Crystal record: LiCoSc2 (Fm-3m)

LiCoSc2 was modelled from LiRhGa2 (Fm-3m) by replacing Ga by Sc, then replacing Rh by Co.

Structure relaxed by PBEsol in a DFT program. Relaxed separately: the machine-learned potential SevenNet-0 and r2SCAN.

Computing times, on virtual CPUs of a shared Intel Xeon (Granite Rapids) server
Method | k-points | One run
PBEsol | 9×9×9 | 12 s on 1 CPU
r2SCAN | 9×9×9 | 7.8 s on 1 CPU
SevenNet-0 | n/a | under 1 s on 1 CPU
One run is the wall time to compute the 4-atom cell from scratch, at fixed geometry with those k-points, plus any analysis of its bands, orbitals and charges, which differs between methods.

The properties listed below are for a state with no moment on Co. The Fermi velocity is from interpolated bands, which at times puts it 10 to 20% too low. The density of states is a broadened average over interpolated bands, and can be 20% or more from the value at the Fermi level itself.

Formation energy (eV/atom): PBEsol gives −0.155, SevenNet-0 gives −0.169, r2SCAN gives −0.084
Volume per atom (Å³): PBEsol gives 15.99, SevenNet-0 gives 16.89, r2SCAN gives 16.49
Bulk modulus (GPa): PBEsol gives 82, SevenNet-0 gives 70, r2SCAN gives 79
Density of states at E_F (states/eV per atom): PBEsol gives 0.65, r2SCAN gives 0.63
Shear modulus (GPa): PBEsol gives 28, SevenNet-0 gives 16, r2SCAN gives 25
Debye temperature from elasticity (K): PBEsol gives 349, SevenNet-0 gives 271, r2SCAN gives 332
Highest phonon at Γ (cm⁻¹): PBEsol gives 419, SevenNet-0 gives 375, r2SCAN gives 421
Mean Fermi velocity (10⁵ m/s): PBEsol gives 3.8, r2SCAN gives 3.9

It has no band gap in PBEsol.

At 0 K, PBEsol finds no imaginary vibration at the zone centre, though SevenNet-0 finds it unstable, with imaginary vibration in a supercell of 32 atoms (down to 25i cm⁻¹).

The crystal is cubic, Fm-3m (No. 225), with a = 6.349 Å. Its sites are Li 4b (0, 0, 1/2); Sc 8c (1/4, 1/4, 1/4); Co 4a (0, 0, 0).